Relaxed structures: HfIr3

In HfIr3, every Ir atom was replaced by Co, Ni, Zn or Pt. Each began in the structure of HfIr3, and the atoms and the lattice relaxed within its symmetry.

HfIr3 (Pm-3m), relaxed in SCAN (VASP):
{"group": "Pm-3m", "cell": {"a": 3.888}, "sites": [["Hf", "1a", 0, 0, 0], ["Ir", "3c", 0, 0.5, 0.5]]}

HfCo3 (Pm-3m), spin-polarized, relaxed in r2SCAN (our DFT code):
{"group": "Pm-3m", "cell": {"a": 3.705}, "sites": [["Co", "3c", 0, 0.5, 0.5], ["Hf", "1a", 0, 0, 0]]}

HfCo3 (Pm-3m), spin-polarized, relaxed in PBEsol (our DFT code):
{"group": "Pm-3m", "cell": {"a": 3.673}, "sites": [["Co", "3c", 0, 0.5, 0.5], ["Hf", "1a", 0, 0, 0]]}

HfCo3 (Pm-3m), spin-polarized, relaxed in SCAN (VASP):
{"group": "Pm-3m", "cell": {"a": 3.705}, "sites": [["Co", "3c", 0, 0.5, 0.5], ["Hf", "1a", 0, 0, 0]]}

HfCo3 (Pm-3m), spin-polarized, relaxed in HSE06 (our DFT code) (doubtful: the run may have ended in a false, metastable or unconverged electronic or spin state):
{"group": "Pm-3m", "cell": {"a": 3.778}, "sites": [["Co", "3c", 0, 0.5, 0.5], ["Hf", "1a", 0, 0, 0]]}

HfCo3 (Pm-3m), spin-polarized, relaxed in LDA (SIESTA) (doubtful):
{"group": "Pm-3m", "cell": {"a": 3.603}, "sites": [["Co", "3c", 0, 0.5, 0.5], ["Hf", "1a", 0, 0, 0]]}

HfNi3 (Pm-3m), relaxed in PBEsol (our DFT code):
{"group": "Pm-3m", "cell": {"a": 3.681}, "sites": [["Hf", "1a", 0, 0, 0], ["Ni", "3c", 0, 0.5, 0.5]]}

HfNi3 (Pm-3m), relaxed in SCAN (VASP):
{"group": "Pm-3m", "cell": {"a": 3.665}, "sites": [["Hf", "1a", 0, 0, 0], ["Ni", "3c", 0, 0.5, 0.5]]}

HfNi3 (Pm-3m), relaxed in HSE06 (our DFT code):
{"group": "Pm-3m", "cell": {"a": 3.697}, "sites": [["Hf", "1a", 0, 0, 0], ["Ni", "3c", 0, 0.5, 0.5]]}

HfNi3 (Pm-3m), relaxed in LDA (SIESTA):
{"group": "Pm-3m", "cell": {"a": 3.627}, "sites": [["Hf", "1a", 0, 0, 0], ["Ni", "3c", 0, 0.5, 0.5]]}

HfZn3 (Pm-3m), relaxed in SCAN (VASP):
{"group": "Pm-3m", "cell": {"a": 3.966}, "sites": [["Hf", "1a", 0, 0, 0], ["Zn", "3c", 0, 0.5, 0.5]]}

HfZn3 (Pm-3m), relaxed in HSE06 (our DFT code):
{"group": "Pm-3m", "cell": {"a": 4.042}, "sites": [["Hf", "1a", 0, 0, 0], ["Zn", "3c", 0, 0.5, 0.5]]}

HfPt3 (Pm-3m), relaxed in SCAN (VASP):
{"group": "Pm-3m", "cell": {"a": 3.956}, "sites": [["Hf", "1a", 0, 0, 0], ["Pt", "3c", 0, 0.5, 0.5]]}

HfCo3 (Pm-3m), held on the lattice of HfIr3, spin-polarized, relaxed in r2SCAN (our DFT code):
{"group": "Pm-3m", "cell": {"a": 3.942}, "sites": [["Co", "3c", 0, 0.5, 0.5], ["Hf", "1a", 0, 0, 0]]}

HfCo3 (Pm-3m), held on the lattice of HfIr3, spin-polarized, relaxed in PBEsol (our DFT code):
{"group": "Pm-3m", "cell": {"a": 3.923}, "sites": [["Co", "3c", 0, 0.5, 0.5], ["Hf", "1a", 0, 0, 0]]}

HfCo3 (Pm-3m), held on the lattice of HfIr3, spin-polarized, relaxed in SCAN (VASP):
{"group": "Pm-3m", "cell": {"a": 3.888}, "sites": [["Co", "3c", 0, 0.5, 0.5], ["Hf", "1a", 0, 0, 0]]}

HfCo3 (Pm-3m), held on the lattice of HfIr3, spin-polarized, relaxed in HSE06 (our DFT code) (doubtful):
{"group": "Pm-3m", "cell": {"a": 3.931}, "sites": [["Co", "3c", 0, 0.5, 0.5], ["Hf", "1a", 0, 0, 0]]}

HfCo3 (Pm-3m), held on the lattice of HfIr3, spin-polarized, relaxed in LDA (SIESTA):
{"group": "Pm-3m", "cell": {"a": 3.892}, "sites": [["Co", "3c", 0, 0.5, 0.5], ["Hf", "1a", 0, 0, 0]]}
